Relaxed structures: CoAuInSb

In CoAuInSb, every Au atom was replaced by Cu or Ag. Each began in the structure of CoAuInSb, and the atoms and the lattice relaxed within its symmetry.

CoAuInSb (P2/m), relaxed in PBEsol (VASP):
{"group": "P2/m", "cell": {"a": 5.254, "b": 4.031, "c": 7.304, "beta": 93.12}, "sites": [["Au", "1c", 0, 0, 0.5], ["Au", "1e", 0.5, 0.5, 0], ["Co", "1b", 0, 0.5, 0], ["Co", "1g", 0.5, 0, 0.5], ["In", "2m", 0.2175, 0, 0.8377], ["Sb", "2n", 0.2812, 0.5, 0.3278]]}

CoCuInSb (P2/m), relaxed in PBEsol (VASP):
{"group": "P2/m", "cell": {"a": 4.996, "b": 3.946, "c": 6.997, "beta": 91.87}, "sites": [["Co", "1b", 0, 0.5, 0], ["Co", "1g", 0.5, 0, 0.5], ["Cu", "1c", 0, 0, 0.5], ["Cu", "1e", 0.5, 0.5, 0], ["In", "2m", 0.2395, 0, 0.8312], ["Sb", "2n", 0.2647, 0.5, 0.3277]]}

CoAgInSb (P2/m), relaxed in PBEsol (VASP):
{"group": "P2/m", "cell": {"a": 5.288, "b": 4.005, "c": 7.269, "beta": 93.05}, "sites": [["Ag", "1c", 0, 0, 0.5], ["Ag", "1e", 0.5, 0.5, 0], ["Co", "1b", 0, 0.5, 0], ["Co", "1g", 0.5, 0, 0.5], ["In", "2m", 0.2171, 0, 0.8365], ["Sb", "2n", 0.2833, 0.5, 0.328]]}

CoCuInSb (P2/m), held on the lattice of CoAuInSb, relaxed in r2SCAN (VASP):
{"group": "P2/m", "cell": {"a": 5.303, "b": 4.054, "c": 7.358, "beta": 93.51}, "sites": [["Co", "1b", 0, 0.5, 0], ["Co", "1g", 0.5, 0, 0.5], ["Cu", "1c", 0, 0, 0.5], ["Cu", "1e", 0.5, 0.5, 0], ["In", "2m", 0.2322, 0, 0.8299], ["Sb", "2n", 0.2732, 0.5, 0.3229]]}

CoCuInSb (P2/m), held on the lattice of CoAuInSb, relaxed in PBEsol (VASP):
{"group": "P2/m", "cell": {"a": 5.253, "b": 4.033, "c": 7.302, "beta": 93.13}, "sites": [["Co", "1b", 0, 0.5, 0], ["Co", "1g", 0.5, 0, 0.5], ["Cu", "1c", 0, 0, 0.5], ["Cu", "1e", 0.5, 0.5, 0], ["In", "2m", 0.2338, 0, 0.8303], ["Sb", "2n", 0.2714, 0.5, 0.3249]]}
